Ca2MgHgSb4 (I-4m2)

Ca2MgHgSb4 was modelled from Ba2MgZnAs4 (I-4m2) by replacing Zn by Hg, then replacing Ba by Ca, then replacing As by Sb.

The geometry is from r2SCAN (VASP, 450 eV cutoff) under symmetry constraints. Values from PBEsol (VASP) and the machine-learned potential MACE-MPA-0 follow a separate relaxation.

Computing times, on virtual CPUs of a shared Intel Xeon server
Method | k-points | One run
r2SCAN (VASP) | 10×10×10 | 3.4 min on 4 CPUs
PBEsol (VASP) | 10×10×10 | 2.9 min on 2 CPUs
HSE06 (VASP) | 10×10×10 | 2.2 h on 16 CPUs
MACE-MPA-0 | n/a | under 1 s on 1 CPU
One run is the wall time to compute the 8-atom cell from scratch, at fixed geometry with those k-points, plus any analysis of its bands, orbitals and charges, which differs between methods. HSE06 (VASP) takes its exact exchange from every second k-point along each axis.

The density of states is a broadened average over interpolated bands, and can be 20% or more from the value at the Fermi level itself. A review of the runs doubts the density of states, as the k-mesh, or the interpolation on it, may be too coarse.

The crystal is tetragonal (I-4m2). Its primitive cell in fractional coordinates:
a, b, c = 4.404, 4.404, 11.808 Å; α, β, γ = 100.75°, 79.25°, 90°
Mg 0.25 0.25 0.5
Hg 0.75 0.75 0.5
Sb 0.3351 0.6649 0.3298
Sb 0.6649 0.3351 0.6702
Sb 0.5015 0.9985 0.9971
Sb 0.9985 0.5015 0.0029
Ca 0.1093 0.8907 0.7814
Ca 0.8907 0.1093 0.2186

Property | r2SCAN | PBEsol | MACE-MPA-0
Formation energy (eV/atom) | −0.645 | −0.588 | −0.535
Volume per atom (Å³) | 27.61 | 26.19 | 27.78
Density of states at E_F (states/eV per atom) | 0.14 | 0.16 | n/a

It has no band gap in r2SCAN, and the states at the Fermi level are mainly Sb p. It has none in HSE06 either.

At 0 K, MACE-MPA-0 finds it unstable, with imaginary vibration at the zone centre (down to 49i cm⁻¹).